Relaxed structures: Rb2CuVS4

Films of Rb2CuVS4 with (010) faces were cut to different thicknesses. Each has the bulk's composition, and bare surfaces. The in-plane lattice was held at the bulk's, and all atoms relaxed.

Rb2CuVS4 (Fddd), relaxed in HSE06:
{"group": "Fddd", "origin": 2, "cell": {"a": 5.461, "b": 13.574, "c": 23.794}, "sites": [["Cu", "8b", 0.125, 0.125, 0.625], ["Rb", "16g", 0.125, 0.125, 0.3028], ["S", "32h", 0.1008, 0.2828, 0.427], ["V", "8a", 0.125, 0.125, 0.125]]}

Rb2CuVS4 (Fddd), relaxed in r2SCAN+D3(BJ)-ATM:
{"group": "Fddd", "origin": 2, "cell": {"a": 5.407, "b": 13.266, "c": 23.272}, "sites": [["Cu", "8b", 0.125, 0.125, 0.625], ["Rb", "16g", 0.125, 0.125, 0.3035], ["S", "32h", 0.1071, 0.2805, 0.4284], ["V", "8a", 0.125, 0.125, 0.125]]}

The (010) surface of Rb2CuVS4 (Fddd), 6.6 Å film, relaxed in HSE06:
16
Lattice="12.1913 0.0099 0 -1.229 5.3246 0 0 0 18.8175" pbc="T T F"
S 10.663 1.196 6.882
S 0.299 4.139 6.882
Rb 7.702 2.012 7.811
Rb 3.26 3.322 7.811
Cu 0 0 8.111
V -0.615 2.662 8.104
S 4.633 0.924 9.401
S 0.849 1.744 9.416
S 10.114 3.591 9.416
S 6.33 4.411 9.401
V 6.096 0.005 10.714
Cu 5.481 2.667 10.706
Rb 9.97 0.665 11.007
Rb 0.992 4.67 11.007
S 7.009 1.481 11.936
S 3.953 3.853 11.936

The (010) surface of Rb2CuVS4 (Fddd), 6.6 Å film, relaxed in PBEsol:
16
Lattice="11.9175 0 0 -1.2057 5.2234 0 0 0 18.8175" pbc="T T F"
S 10.412 1.108 6.876
S 0.3 4.115 6.876
Rb 7.507 1.931 7.811
Rb 3.204 3.292 7.811
Cu 0 0 8.131
V -0.603 2.612 8.099
S 4.487 0.924 9.404
S 0.869 1.688 9.414
S 9.843 3.535 9.414
S 6.225 4.3 9.404
V 5.959 0 10.718
Cu 5.356 2.612 10.687
Rb 9.766 0.68 11.006
Rb 0.946 4.543 11.006
S 6.862 1.503 11.941
S 3.85 3.72 11.941

The (010) surface of Rb2CuVS4 (Fddd), 6.6 Å film, relaxed in r2SCAN:
16
Lattice="12.108 0.0116 0 -1.2199 5.2848 0 0 0 18.8175" pbc="T T F"
S 10.59 1.143 6.869
S 0.298 4.153 6.869
Rb 7.635 1.977 7.789
Rb 3.253 3.319 7.789
Cu 0 0 8.116
V -0.61 2.642 8.088
S 4.582 0.934 9.41
S 0.862 1.714 9.408
S 10.026 3.583 9.408
S 6.306 4.362 9.41
V 6.054 0.006 10.73
Cu 5.444 2.648 10.701
Rb 9.917 0.683 11.029
Rb 0.971 4.614 11.029
S 6.962 1.516 11.949
S 3.926 3.78 11.949

The (010) surface of Rb2CuVS4 (Fddd), 9.9 Å film, relaxed in HSE06:
24
Lattice="12.1913 0.0099 0 -1.229 5.3246 0 0 0 22.1278" pbc="T T F"
S 10.611 1.212 6.535
S 0.351 4.122 6.535
Cu 0 0 7.709
V -0.615 2.662 7.745
Rb 7.742 1.936 7.874
Rb 3.221 3.398 7.874
S 0.847 1.703 9.038
S 10.115 3.632 9.038
S 4.626 0.927 9.795
S 6.336 4.408 9.795
V 6.096 0.005 11.064
Rb 10.344 0.986 11.064
Cu 5.481 2.667 11.064
Rb 0.618 4.349 11.064
S 7.012 1.477 12.333
S 3.95 3.857 12.333
S 0.893 1.503 13.09
S 10.069 3.831 13.09
Rb 3.77 1.019 14.254
Rb 7.192 4.315 14.254
V 0 0 14.383
Cu -0.615 2.662 14.419
S 10.683 0.899 15.593
S 0.279 4.436 15.593

The (010) surface of Rb2CuVS4 (Fddd), 9.9 Å film, relaxed in PBEsol:
24
Lattice="11.9175 0 0 -1.2057 5.2234 0 0 0 22.1278" pbc="T T F"
S 10.362 1.125 6.607
S 0.35 4.099 6.607
Cu 0 0 7.806
V -0.603 2.612 7.821
Rb 7.537 1.863 7.92
Rb 3.174 3.36 7.92
S 0.868 1.646 9.115
S 9.843 3.578 9.115
S 4.483 0.938 9.794
S 6.229 4.285 9.794
V 5.959 0 11.064
Rb 10.093 0.954 11.064
Cu 5.356 2.612 11.064
Rb 0.619 4.269 11.064
S 6.874 1.49 12.334
S 3.838 3.733 12.334
S 0.899 1.513 13.013
S 9.813 3.71 13.013
Rb 3.723 0.983 14.207
Rb 6.989 4.241 14.207
V 0 0 14.307
Cu -0.603 2.612 14.321
S 10.41 0.919 15.52
S 0.302 4.304 15.52

The (010) surface of Rb2CuVS4 (Fddd), 9.9 Å film, relaxed in r2SCAN:
24
Lattice="12.108 0.0116 0 -1.2199 5.2848 0 0 0 22.1278" pbc="T T F"
S 10.54 1.16 6.558
S 0.348 4.136 6.558
Cu 0 0 7.752
V -0.61 2.642 7.768
Rb 7.664 1.907 7.874
Rb 3.224 3.39 7.874
S 0.862 1.671 9.067
S 10.026 3.625 9.067
S 4.576 0.948 9.791
S 6.313 4.349 9.791
V 6.054 0.006 11.064
Rb 10.254 0.975 11.064
Cu 5.444 2.648 11.064
Rb 0.635 4.321 11.064
S 6.97 1.5 12.336
S 3.918 3.796 12.336
S 0.898 1.518 13.06
S 9.99 3.778 13.06
Rb 3.774 1.009 14.254
Rb 7.114 4.288 14.254
V 0 0 14.36
Cu -0.61 2.642 14.376
S 10.592 0.934 15.569
S 0.296 4.362 15.569

The (010) surface of Rb2CuVS4 (Fddd), 13.2 Å film, relaxed in HSE06:
32
Lattice="12.1913 0.0099 0 -1.229 5.3246 0 0 0 25.438" pbc="T T F"
S 10.641 1.205 6.639
S 0.322 4.129 6.639
Cu 0 0 7.847
Rb 7.734 1.985 7.777
Rb 3.228 3.35 7.777
V -0.615 2.662 7.86
S 0.852 1.721 9.16
S 10.11 3.614 9.16
S 4.624 0.923 9.52
S 6.338 4.412 9.52
V 6.096 0.005 10.791
Cu 5.481 2.667 10.792
Rb 10.279 0.882 11.083
Rb 0.683 4.452 11.083
S 7.023 1.485 12.035
S 3.939 3.849 12.035
S 0.927 1.481 13.403
S 10.035 3.854 13.403
Rb 4.184 0.877 14.355
Rb 6.779 4.457 14.355
V 0 0 14.647
Cu -0.615 2.662 14.646
S 10.719 0.928 15.918
S 0.243 4.407 15.918
S 6.948 1.726 16.278
S 4.014 3.609 16.278
Cu 6.096 0.005 17.591
V 5.481 2.667 17.578
Rb 1.639 1.98 17.661
Rb 9.324 3.355 17.661
S 4.545 1.2 18.799
S 6.417 4.134 18.799

The (010) surface of Rb2CuVS4 (Fddd), 13.2 Å film, relaxed in PBEsol:
32
Lattice="11.9175 0 0 -1.2057 5.2234 0 0 0 25.438" pbc="T T F"
S 10.391 1.118 6.74
S 0.321 4.106 6.74
Rb 7.535 1.907 7.864
Rb 3.177 3.317 7.864
Cu 0 0 7.973
V -0.603 2.612 7.964
S 0.874 1.663 9.264
S 9.838 3.56 9.264
S 4.476 0.927 9.589
S 6.236 4.296 9.589
Cu 5.356 2.612 10.848
V 5.959 0 10.86
Rb 10.046 0.879 11.143
Rb 0.666 4.345 11.143
S 6.878 1.504 12.106
S 3.834 3.72 12.106
S 0.919 1.504 13.332
S 9.793 3.72 13.332
Rb 4.088 0.879 14.295
Rb 6.624 4.345 14.295
V 0 0 14.578
Cu -0.603 2.612 14.59
S 10.435 0.927 15.849
S 0.277 4.296 15.849
S 6.833 1.663 16.174
S 3.879 3.56 16.174
Cu 5.959 0 17.465
V 5.356 2.612 17.474
Rb 1.576 1.907 17.574
Rb 9.136 3.317 17.574
S 4.432 1.118 18.698
S 6.28 4.106 18.698

The (010) surface of Rb2CuVS4 (Fddd), 13.2 Å film, relaxed in r2SCAN:
32
Lattice="12.108 0.0116 0 -1.2199 5.2848 0 0 0 25.438" pbc="T T F"
S 10.568 1.153 6.674
S 0.32 4.143 6.674
Rb 7.662 1.952 7.793
Rb 3.226 3.345 7.793
Cu 0 0 7.899
V -0.61 2.642 7.894
S 0.868 1.688 9.199
S 10.021 3.608 9.199
S 4.57 0.937 9.556
S 6.318 4.359 9.556
V 6.054 0.006 10.831
Cu 5.444 2.648 10.82
Rb 10.204 0.896 11.119
Rb 0.684 4.4 11.119
S 6.975 1.515 12.077
S 3.913 3.781 12.077
S 0.921 1.509 13.361
S 9.967 3.787 13.361
Rb 4.15 0.89 14.319
Rb 6.738 4.406 14.319
V 0 0 14.607
Cu -0.61 2.642 14.618
S 10.624 0.943 15.882
S 0.264 4.354 15.882
S 6.922 1.694 16.239
S 3.967 3.602 16.239
Cu 6.054 0.006 17.539
V 5.444 2.648 17.544
Rb 1.608 1.946 17.645
Rb 9.28 3.35 17.645
S 4.514 1.147 18.764
S 6.374 4.149 18.764

The (010) surface of Rb2CuVS4 (Fddd), 16.6 Å film, relaxed in HSE06:
40
Lattice="12.1913 0.0099 0 -1.229 5.3246 0 0 0 28.7483" pbc="T T F"
S 10.622 1.21 6.521
S 0.34 4.125 6.521
Cu 0 0 7.707
V -0.615 2.662 7.734
Rb 7.729 1.965 7.767
Rb 3.233 3.37 7.767
S 0.848 1.71 9.031
S 10.114 3.624 9.031
S 4.628 0.926 9.597
S 6.334 4.408 9.597
V 6.096 0.005 10.872
Cu 5.481 2.667 10.874
Rb 10.284 0.925 10.98
Rb 0.678 4.409 10.98
S 7.02 1.481 12.127
S 3.943 3.854 12.127
S 0.936 1.484 13.134
S 10.026 3.85 13.134
V 0 0 14.374
Rb 4.093 0.945 14.374
Cu -0.615 2.662 14.374
Rb 6.869 4.39 14.374
S 10.699 0.933 15.614
S 0.263 4.401 15.614
S 6.958 1.746 16.622
S 4.004 3.589 16.622
Rb 1.313 1.659 17.768
Rb 9.649 3.676 17.768
Cu 6.096 0.005 17.874
V 5.481 2.667 17.876
S 4.566 1.196 19.151
S 6.397 4.138 19.151
S 10.68 1.175 19.717
S 0.283 4.159 19.717
Cu 0 0 21.041
Rb 7.808 1.622 20.981
V -0.615 2.662 21.014
Rb 3.154 3.713 20.981
S 0.884 1.766 22.227
S 10.078 3.568 22.227

The (010) surface of Rb2CuVS4 (Fddd), 16.6 Å film, relaxed in PBEsol:
40
Lattice="11.9175 0 0 -1.2057 5.2234 0 0 0 28.7483" pbc="T T F"
S 10.374 1.122 6.67
S 0.338 4.102 6.67
Cu 0 0 7.882
Rb 7.529 1.887 7.894
V -0.603 2.612 7.887
Rb 3.183 3.336 7.894
S 0.87 1.653 9.184
S 9.842 3.57 9.184
S 4.483 0.934 9.688
S 6.229 4.289 9.688
V 5.959 0 10.964
Cu 5.356 2.612 10.959
Rb 10.045 0.909 11.076
Rb 0.667 4.315 11.076
S 6.878 1.498 12.219
S 3.834 3.726 12.219
S 0.934 1.503 13.132
S 9.777 3.721 13.132
V 0 0 14.374
Rb 4.021 0.928 14.374
Cu -0.603 2.612 14.374
Rb 6.69 4.295 14.374
S 10.419 0.941 15.617
S 0.293 4.282 15.617
S 6.839 1.669 16.529
S 3.873 3.555 16.529
Rb 1.285 1.637 17.672
Rb 9.427 3.586 17.672
Cu 5.959 0 17.79
V 5.356 2.612 17.784
S 4.439 1.125 19.06
S 6.273 4.098 19.06
S 10.411 1.104 19.564
S 0.301 4.119 19.564
Cu 0 0 20.867
Rb 7.594 1.604 20.854
V -0.603 2.612 20.861
Rb 3.118 3.62 20.854
S 0.896 1.685 22.078
S 9.816 3.539 22.078

The (010) surface of Rb2CuVS4 (Fddd), 16.6 Å film, relaxed in r2SCAN:
40
Lattice="12.108 0.0116 0 -1.2199 5.2848 0 0 0 28.7483" pbc="T T F"
S 10.551 1.157 6.572
S 0.338 4.139 6.572
Cu 0 0 7.777
Rb 7.655 1.932 7.799
V -0.61 2.642 7.785
Rb 3.233 3.365 7.799
S 0.863 1.678 9.087
S 10.025 3.619 9.087
S 4.576 0.944 9.637
S 6.312 4.353 9.637
V 6.054 0.006 10.916
Cu 5.444 2.648 10.911
Rb 10.203 0.928 11.024
Rb 0.685 4.369 11.024
S 6.974 1.508 12.174
S 3.914 3.788 12.174
S 0.935 1.508 13.13
S 9.953 3.788 13.13
V 0 0 14.374
Rb 4.082 0.942 14.374
Cu -0.61 2.642 14.374
Rb 6.806 4.354 14.374
S 10.606 0.957 15.618
S 0.282 4.339 15.618
S 6.929 1.701 16.574
S 3.959 3.596 16.574
Rb 1.31 1.658 17.724
Rb 9.578 3.638 17.724
Cu 6.054 0.006 17.837
V 5.444 2.648 17.832
S 4.526 1.157 19.111
S 6.362 4.139 19.111
S 10.597 1.141 19.661
S 0.292 4.155 19.661
Rb 7.727 1.619 20.949
Rb 3.161 3.677 20.949
Cu 0 0 20.971
V -0.61 2.642 20.963
S 0.898 1.712 22.177
S 9.99 3.584 22.177

The (010) surface of Rb2CuVS4 (Fddd), 16.6 Å film, relaxed in r2SCAN+D3(BJ)-ATM:
40
Lattice="11.9523 -0.0155 0 -1.216 5.2679 0 0 0 28.7483" pbc="T T F"
S 10.398 1.121 6.635
S 0.339 4.131 6.635
Cu 0 0 7.847
Rb 7.518 1.902 7.841
V -0.608 2.634 7.847
Rb 3.219 3.35 7.841
S 0.865 1.674 9.15
S 9.871 3.578 9.15
S 4.497 0.926 9.686
S 6.239 4.327 9.686
V 5.976 -0.008 10.964
Cu 5.368 2.626 10.958
Rb 10.067 0.906 11.066
Rb 0.669 4.347 11.066
S 6.895 1.493 12.22
S 3.842 3.759 12.22
S 0.936 1.506 13.133
S 9.8 3.746 13.133
V 0 0 14.374
Rb 4.041 0.933 14.374
Cu -0.608 2.634 14.374
Rb 6.695 4.32 14.374
S 10.45 0.928 15.616
S 0.286 4.324 15.616
S 6.852 1.68 16.528
S 3.885 3.573 16.528
Rb 1.29 1.654 17.682
Rb 9.446 3.598 17.682
Cu 5.976 -0.008 17.791
V 5.368 2.626 17.785
S 4.448 1.139 19.063
S 6.288 4.113 19.063
S 10.441 1.11 19.598
S 0.295 4.142 19.598
Cu 0 0 20.902
Rb 7.591 1.585 20.907
V -0.608 2.634 20.901
Rb 3.145 3.668 20.907
S 0.899 1.703 22.114
S 9.837 3.549 22.114
